Relaxed structures: Mg3ZnO4

Hydrostatic pressure was applied to Mg3ZnO4. The atoms and the lattice relaxed at each pressure.

Mg3ZnO4 (P-43m), relaxed in r2SCAN (VASP):
{"group": "P-43m", "cell": {"a": 4.555}, "sites": [["Mg", "3c", 0, 0.5, 0.5], ["O", "4e", 0.2524, 0.2524, 0.2524], ["Zn", "1a", 0, 0, 0]]}

Mg3ZnO4 (P-43m), relaxed in WC (SIESTA):
{"group": "P-43m", "cell": {"a": 4.595}, "sites": [["Mg", "3c", 0, 0.5, 0.5], ["O", "4e", 0.2506, 0.2506, 0.2506], ["Zn", "1a", 0, 0, 0]]}

Mg3ZnO4 (P-43m), at 4 GPa, relaxed in r2SCAN (VASP):
{"group": "P-43m", "cell": {"a": 4.513}, "sites": [["Mg", "3c", 0, 0.5, 0.5], ["O", "4e", 0.2525, 0.2525, 0.2525], ["Zn", "1a", 0, 0, 0]]}

Mg3ZnO4 (P-43m), at 4 GPa, relaxed in PBEsol (VASP):
{"group": "P-43m", "cell": {"a": 4.519}, "sites": [["Mg", "3c", 0, 0.5, 0.5], ["O", "4e", 0.2519, 0.2519, 0.2519], ["Zn", "1a", 0, 0, 0]]}

Mg3ZnO4 (P-43m), at 4 GPa, relaxed in WC (SIESTA):
{"group": "P-43m", "cell": {"a": 4.55}, "sites": [["Mg", "3c", 0, 0.5, 0.5], ["O", "4e", 0.2509, 0.2509, 0.2509], ["Zn", "1a", 0, 0, 0]]}

Mg3ZnO4 (P-43m), at 8 GPa, relaxed in r2SCAN (VASP):
{"group": "P-43m", "cell": {"a": 4.475}, "sites": [["Mg", "3c", 0, 0.5, 0.5], ["O", "4e", 0.2526, 0.2526, 0.2526], ["Zn", "1a", 0, 0, 0]]}

Mg3ZnO4 (P-43m), at 8 GPa, relaxed in PBEsol (VASP):
{"group": "P-43m", "cell": {"a": 4.48}, "sites": [["Mg", "3c", 0, 0.5, 0.5], ["O", "4e", 0.2521, 0.2521, 0.2521], ["Zn", "1a", 0, 0, 0]]}

Mg3ZnO4 (P-43m), at 8 GPa, relaxed in WC (SIESTA):
{"group": "P-43m", "cell": {"a": 4.506}, "sites": [["Mg", "3c", 0, 0.5, 0.5], ["O", "4e", 0.2511, 0.2511, 0.2511], ["Zn", "1a", 0, 0, 0]]}

Mg3ZnO4 (P-43m), at 16 GPa, relaxed in r2SCAN (VASP):
{"group": "P-43m", "cell": {"a": 4.41}, "sites": [["Mg", "3c", 0, 0.5, 0.5], ["O", "4e", 0.2529, 0.2529, 0.2529], ["Zn", "1a", 0, 0, 0]]}

Mg3ZnO4 (P-43m), at 16 GPa, relaxed in PBEsol (VASP):
{"group": "P-43m", "cell": {"a": 4.412}, "sites": [["Mg", "3c", 0, 0.5, 0.5], ["O", "4e", 0.2524, 0.2524, 0.2524], ["Zn", "1a", 0, 0, 0]]}

Mg3ZnO4 (P-43m), at 16 GPa, relaxed in WC (SIESTA):
{"group": "P-43m", "cell": {"a": 4.434}, "sites": [["Mg", "3c", 0, 0.5, 0.5], ["O", "4e", 0.2514, 0.2514, 0.2514], ["Zn", "1a", 0, 0, 0]]}
